Crystal record: Sn3Si5 (Pmm2)

The starting structure is that of Si (Fd-3m), with 3/8 of the Si replaced by Sn in one ordered arrangement.

Our DFT code relaxed the cell in PBEsol, with our DFT code's soft PAW datasets, plane waves to 420 eV, Gaussian smearing of 0.1 eV. That geometry also served for the hybrid B3LYP (PySCF). A copy was also relaxed with the machine-learned potential PET-OMat-S.

Computing times, on virtual CPUs of a shared Intel Xeon (Granite Rapids) server
Method | k-points | One run
PBEsol (our DFT code) | 10×10×3 | 2.3 min on 1 CPU
r2SCAN+SOC (our DFT code) | 10×10×3 | 2 min on 12 CPUs
B3LYP (PySCF) | 5×5×2 | not given
PET-OMat-S | n/a | under 1 s on 1 CPU
One run is the wall time to compute the 8-atom cell from scratch, at fixed geometry with those k-points, plus any analysis of its bands, orbitals and charges, which differs between methods.

The hardness isn't simulated, but is estimated as 0.151 times the shear modulus, by Teter's empirical rule. In tests on known covalent crystals, that was typically within 20% of the measured hardness, and at times 50% off. It leaves out the hardening of real samples by alloying, dopants and other defects.

Property | PBEsol | B3LYP | PET-OMat-S
Band gap (eV) | 0.00 | 0.96 | n/a
Formation energy (eV/atom) | 0.140 | n/a | 0.155
Volume per atom (Å³) | 24.90 | n/a | 25.66
Bulk modulus (GPa) | 67 | n/a | 60
Vickers hardness estimate (GPa) | 5.5 | n/a | 5.2
Shear modulus (GPa) | 37 | n/a | 34

It has no band gap in PBEsol.

At 0 K, PBEsol finds no imaginary vibration at the zone centre. In PBEsol it is unstable against its elements.

data_Sn3Si5
_symmetry_space_group_name_H-M 'Pmm2'
_symmetry_Int_Tables_number 25
_cell_length_a 4.087
_cell_length_b 4.138
_cell_length_c 11.78
_cell_angle_alpha 90
_cell_angle_beta 90
_cell_angle_gamma 90
loop_
_atom_site_label
_atom_site_fract_x
_atom_site_fract_y
_atom_site_fract_z
Si1 0 0 0.7628
Si2 0 0.5 0.3918
Si3 0.5 0.5 0.4996
Si4 0 0.5 0.8691
Si5 0.5 0.5 0.9775
Sn1 0.5 0 0.6303
Sn2 0.5 0 0.1066
Sn3 0 0 0.2624